Crystal record: RbBaFeO3 (Cmce)

The starting structure is that of KBaFeO3 (Cmce), with K replaced by Rb.

Method
VASP relaxed the atoms and the lattice in PBE+U, with PBE PAW potentials (O, Fe_pv, Rb_sv, Ba_sv_GW), a 520 eV cutoff, Gaussian smearing of 0.05 eV, U = 5.3 eV on Fe d and 4×4×2 k-points along the computed cell's own vectors. r2SCAN was run once at that geometry, with no U, from the same starting spins. The spins are collinear and spin–orbit coupling is left out, so no moment has an orbital part. An atom's moment is the part within a sphere round it, so the atoms' moments needn't add up to the cell's. In a test, such moments on V to Ni lay typically 0.2 to 0.4 μB from measured ordered moments. In a test, a search of spin orders like the one below ended with antiparallel spins for three in four known antiferromagnets, and with parallel ones for seven in eight ferromagnets.

Computing times, on virtual CPUs of a shared server
Method | k-points | Work | Runs | Total CPU time
PBE+U (VASP) | 4×4×2 | 1 cell of 24 atoms, relaxed | 6 | 5.6 h
r2SCAN (VASP) | 4×4×2 | 1 cell of 24 atoms, fixed geometry | 1 | 2 h
A total includes any relaxation, mostly from another method's geometry, and further runs for band edges, spin states, other properties or references, whose cells and meshes can differ.

The PBE+U formation energy is against the pure elements, each relaxed by the same method but with no U on Fe. It includes the fitted corrections of Wang et al. (2021) that the Materials Project uses: −0.687 eV for each O and −2.256 eV for each Fe. In a test on known compounds, such values lay typically 0.05 eV per atom from measured enthalpies, and over 0.18 in one case of ten. It doesn't show whether the crystal is stable against other compounds.

Structure
The crystal is orthorhombic (Cmce). Its 24-atom cell in POSCAR format:
RbBaFeO3
1.0
2.9763 -5.9079 0
2.9763 5.9079 0
0 0 13.0404
O Fe Rb Ba
12 4 4 4
Direct
0.4862 0.0138 0.25
0.0138 0.4862 0.75
0.5138 0.9862 0.75
0.9862 0.5138 0.25
0.9263 0.0737 0.381
0.0737 0.9263 0.619
0.5737 0.4263 0.881
0.1781 0.8219 0.0496
0.6781 0.3219 0.4504
0.3219 0.6781 0.5496
0.8219 0.1781 0.9504
0.4263 0.5737 0.119
0.7258 0.2742 0.8357
0.2258 0.7742 0.6643
0.2742 0.7258 0.1643
0.7742 0.2258 0.3357
0.9571 0.0429 0.1424
0.0429 0.9571 0.8576
0.5429 0.4571 0.6424
0.4571 0.5429 0.3576
0.1461 0.8539 0.42
0.3539 0.6461 0.92
0.6461 0.3539 0.08
0.8539 0.1461 0.58

Spin moments in μB, in the same order of atoms:
PBE+U: 0.00 0.00 0.00 0.00 0.16 −0.16 0.16 −0.18 0.18 −0.18 0.18 −0.16 4.10 −4.10 −4.10 4.10 0.00 0.00 0.00 0.00 0.00 0.00 0.00 0.00
r2SCAN: 0.00 0.00 0.00 0.00 0.21 −0.21 0.21 −0.23 0.23 −0.23 0.23 −0.21 3.84 −3.84 −3.84 3.84 0.00 0.00 0.00 0.00 0.00 0.00 0.00 0.00

Results
Net spin moment of the 24-atom cell: PBE+U gives 0.00 μB, r2SCAN gives 0.00 μB
Formation energy: PBE+U gives −2.204 eV/atom
Volume: PBE+U gives 19.11 Å³ per atom

In PBE+U the state given has antiparallel spins that cancel, and a gap at the computed k-points. Its spins started with sizes of 5 μB on Fe. The crystal was first relaxed from a start with parallel spins, and two other patterns of signs were then tried at that geometry. The lower lay 113 meV per atom of Fe below the first state, so it was relaxed in its turn and is the one given. The first had parallel spins, with a net moment of 20.00 μB for this cell. An order that wasn't tried may lie lower. The relaxation kept the symmetry of the atoms and their starting spins. Any distortions of under 0.02 Å were then averaged out.